Relaxed structures: SnPb5SeTe5

In SnPb5SeTe5, a fraction x of the Te atoms was replaced by S. Every composition used one cell of 12 atoms with 5 of these sites, and the atoms and the lattice relaxed.

SnPb5SeTe5 (Pm), relaxed in HSE06 (VASP):
{"group": "Pm", "cell": {"a": 7.895, "b": 4.547, "c": 11.19, "beta": 90.39}, "sites": [["Pb", "1a", 0.3345, 0, 0.3387], ["Pb", "1a", 0.6756, 0, 0.6774], ["Pb", "1a", 0.9932, 0, 0.9941], ["Pb", "1b", 0.4951, 0.5, 0], ["Pb", "1b", 0.8257, 0.5, 0.3413], ["Se", "1b", 0.8489, 0.5, 0.8225], ["Sn", "1b", 0.1441, 0.5, 0.679], ["Te", "1a", 0.0067, 0, 0.5004], ["Te", "1a", 0.3318, 0, 0.825], ["Te", "1a", 0.67, 0, 0.1623], ["Te", "1b", 0.1707, 0.5, 0.156], ["Te", "1b", 0.5037, 0.5, 0.5033]]}

SnPb5SeTe3S2 (Pm), relaxed in PBEsol (VASP):
{"group": "Pm", "cell": {"a": 7.683, "b": 4.368, "c": 10.947, "beta": 90.57}, "sites": [["Pb", "1a", 0.0234, 0, 0.0197], ["Pb", "1a", 0.3542, 0, 0.3474], ["Pb", "1a", 0.6756, 0, 0.6711], ["Pb", "1b", 0.4682, 0.5, 0.009], ["Pb", "1b", 0.8092, 0.5, 0.3443], ["S", "1b", 0.1735, 0.5, 0.1559], ["S", "1b", 0.5071, 0.5, 0.4829], ["Se", "1b", 0.8394, 0.5, 0.8202], ["Sn", "1b", 0.1379, 0.5, 0.6766], ["Te", "1a", 0.0086, 0, 0.4956], ["Te", "1a", 0.3312, 0, 0.8206], ["Te", "1a", 0.6717, 0, 0.1568]]}

SnPb5SeTe3S2 (Pm), relaxed in r2SCAN (VASP):
{"group": "Pm", "cell": {"a": 7.755, "b": 4.419, "c": 11.311, "beta": 90.55}, "sites": [["Pb", "1a", 0.0234, 0, 0.0229], ["Pb", "1a", 0.3582, 0, 0.3524], ["Pb", "1a", 0.677, 0, 0.6744], ["Pb", "1b", 0.4676, 0.5, 0.0109], ["Pb", "1b", 0.8129, 0.5, 0.3448], ["S", "1b", 0.1717, 0.5, 0.1483], ["S", "1b", 0.5108, 0.5, 0.4756], ["Se", "1b", 0.8384, 0.5, 0.8129], ["Sn", "1b", 0.1367, 0.5, 0.6792], ["Te", "1a", 0.0065, 0, 0.4973], ["Te", "1a", 0.3282, 0, 0.8228], ["Te", "1a", 0.6687, 0, 0.1586]]}

SnPb5SeTe2S3 (Pm), relaxed in PBEsol (VASP):
{"group": "Pm", "cell": {"a": 7.638, "b": 4.302, "c": 10.699, "beta": 90.89}, "sites": [["Pb", "1a", 0.0016, 0, 0.0175], ["Pb", "1a", 0.3558, 0, 0.6808], ["Pb", "1a", 0.6938, 0, 0.3353], ["Pb", "1b", 0.5214, 0.5, 0.9916], ["Pb", "1b", 0.8499, 0.5, 0.6434], ["S", "1a", 0.3038, 0, 0.1768], ["S", "1a", 0.6493, 0, 0.8433], ["S", "1a", 0.9838, 0, 0.5006], ["Se", "1b", 0.8275, 0.5, 0.1692], ["Sn", "1b", 0.1734, 0.5, 0.3104], ["Te", "1b", 0.1552, 0.5, 0.8398], ["Te", "1b", 0.4845, 0.5, 0.4914]]}

SnPb5SeTe2S3 (Pm), relaxed in r2SCAN (VASP):
{"group": "Pm", "cell": {"a": 7.877, "b": 4.341, "c": 10.836, "beta": 91.61}, "sites": [["Pb", "1a", 0.0049, 0, 0.0172], ["Pb", "1a", 0.357, 0, 0.6796], ["Pb", "1a", 0.7011, 0, 0.3363], ["Pb", "1b", 0.5255, 0.5, 0.9897], ["Pb", "1b", 0.8507, 0.5, 0.6447], ["S", "1a", 0.2936, 0, 0.1785], ["S", "1a", 0.6399, 0, 0.8445], ["S", "1a", 0.9735, 0, 0.5057], ["Se", "1b", 0.8295, 0.5, 0.1669], ["Sn", "1b", 0.1789, 0.5, 0.3091], ["Te", "1b", 0.1579, 0.5, 0.8386], ["Te", "1b", 0.4877, 0.5, 0.4893]]}

SnPb5SeTeS4 (Pm), relaxed in PBEsol (VASP):
{"group": "Pm", "cell": {"a": 7.389, "b": 4.243, "c": 10.454, "beta": 90.47}, "sites": [["Pb", "1a", 0.0066, 0, 0.9947], ["Pb", "1a", 0.3233, 0, 0.6847], ["Pb", "1a", 0.6831, 0, 0.3278], ["Pb", "1b", 0.5043, 0.5, 0.9912], ["Pb", "1b", 0.8557, 0.5, 0.6603], ["S", "1a", 0.3179, 0, 0.1765], ["S", "1a", 0.6557, 0, 0.8396], ["S", "1a", 0.9944, 0, 0.5027], ["S", "1b", 0.1632, 0.5, 0.8424], ["Se", "1b", 0.8346, 0.5, 0.16], ["Sn", "1b", 0.17, 0.5, 0.3165], ["Te", "1b", 0.4912, 0.5, 0.5036]]}

SnPb5SeTeS4 (Pm), relaxed in r2SCAN (VASP):
{"group": "Pm", "cell": {"a": 7.602, "b": 4.282, "c": 10.6, "beta": 91.1}, "sites": [["Pb", "1a", 0.0121, 0, 0.9956], ["Pb", "1a", 0.3295, 0, 0.6856], ["Pb", "1a", 0.6973, 0, 0.3335], ["Pb", "1b", 0.5096, 0.5, 0.9894], ["Pb", "1b", 0.857, 0.5, 0.6596], ["S", "1a", 0.3051, 0, 0.1757], ["S", "1a", 0.643, 0, 0.8419], ["S", "1a", 0.9835, 0, 0.5086], ["S", "1b", 0.1627, 0.5, 0.8404], ["Se", "1b", 0.8336, 0.5, 0.1585], ["Sn", "1b", 0.1765, 0.5, 0.3106], ["Te", "1b", 0.4901, 0.5, 0.5005]]}

SnPb5SeS5 (Pm), relaxed in PBEsol (VASP):
{"group": "Pm", "cell": {"a": 7.24, "b": 4.18, "c": 10.234, "beta": 90.04}, "sites": [["Pb", "1a", 0.0051, 0, 0.9943], ["Pb", "1a", 0.3329, 0, 0.6663], ["Pb", "1a", 0.6608, 0, 0.3393], ["Pb", "1b", 0.4948, 0.5, 0.0007], ["Pb", "1b", 0.8335, 0.5, 0.6647], ["S", "1a", 0.0058, 0, 0.4952], ["S", "1a", 0.3299, 0, 0.1713], ["S", "1a", 0.6676, 0, 0.8328], ["S", "1b", 0.1662, 0.5, 0.8288], ["S", "1b", 0.4945, 0.5, 0.5011], ["Se", "1b", 0.8374, 0.5, 0.1687], ["Sn", "1b", 0.1715, 0.5, 0.3368]]}

SnPb5SeS5 (Pm), relaxed in r2SCAN (VASP):
{"group": "Pm", "cell": {"a": 7.357, "b": 4.225, "c": 10.414, "beta": 90.46}, "sites": [["Pb", "1a", 0.0039, 0, 0.9979], ["Pb", "1a", 0.3312, 0, 0.6694], ["Pb", "1a", 0.6553, 0, 0.3394], ["Pb", "1b", 0.4903, 0.5, 0.0077], ["Pb", "1b", 0.8281, 0.5, 0.6724], ["S", "1a", 0.0162, 0, 0.4876], ["S", "1a", 0.3412, 0, 0.1618], ["S", "1a", 0.6773, 0, 0.8247], ["S", "1b", 0.1646, 0.5, 0.8269], ["S", "1b", 0.4918, 0.5, 0.4987], ["Se", "1b", 0.8358, 0.5, 0.167], ["Sn", "1b", 0.1644, 0.5, 0.3465]]}
